InGaSb2 (Pmmn)

InGaSb2 was built from AlBN2 (Pmmn; itself made from BN by substitution) by replacing Al by In, then replacing B by Ga, then replacing N by Sb.

Method
Structure relaxed by PBEsol in the program VASP.

Computing times, on virtual CPUs of a shared server
Method | k-points | One run
PBEsol (VASP) | 9×6×5 | 3.2 min on 2 CPUs
r2SCAN (VASP) | 9×6×5 | 4.6 min on 4 CPUs
One run is the wall time to compute the 8-atom cell from scratch, at fixed geometry with those k-points, plus any analysis of its bands, orbitals and charges, which differs between methods.

The cell's proportions changed by 29% as it relaxed. A machine-learned potential finds that this structure, once disturbed, distorts and gains at least 164 meV per atom. The density of states is a broadened average over interpolated bands, and can be 20% or more from the value at the Fermi level itself.

Structure
The crystal is orthorhombic (Pmmn). Its primitive cell in POSCAR format:
InGaSb2
1.0
4.3056 0 0
0 5.8169 0
0 0 9.49
Ga Sb In
2 4 2
Direct
0 0 0.592
0.5 0.5 0.4081
0.5 0 0.4203
0 0.5 0.5797
0 0 0.875
0.5 0.5 0.125
0 0.5 0.9149
0.5 0 0.0851

Stability
In PBEsol it is unstable against its elements.

Properties
Property | PBEsol
Formation energy (eV/atom) | 0.117
Volume per atom (Å³) | 29.71
Density of states at E_F (states/eV per atom) | 0.51

It has no band gap in PBEsol. The machine-learned potential PET-OMat-S has no result, as it relaxes the crystal to another structure.